Relaxed structures: Mn2Rh2SbBi3

In Mn2Rh2SbBi3, every Bi atom was replaced by As, In or Pb. Each began in the structure of Mn2Rh2SbBi3, and the atoms and the lattice relaxed within its symmetry.

Mn2Rh2SbIn3 (Pm), held on the lattice of Mn2Rh2SbBi3, spin-polarized, relaxed in PBE:
{"group": "Pm", "cell": {"a": 5.406, "b": 4.346, "c": 7.546, "beta": 90.0}, "sites": [["In", "1a", 0.7864, 0, 0.3279], ["In", "1b", 0.206, 0.5, 0.1717], ["In", "1b", 0.7784, 0.5, 0.8392], ["Mn", "1a", 0.4978, 0, 0.9956], ["Mn", "1b", 0.5039, 0.5, 0.5057], ["Rh", "1a", 0.0067, 0, 0.9872], ["Rh", "1b", 0.0014, 0.5, 0.5112], ["Sb", "1a", 0.2195, 0, 0.6614]]}
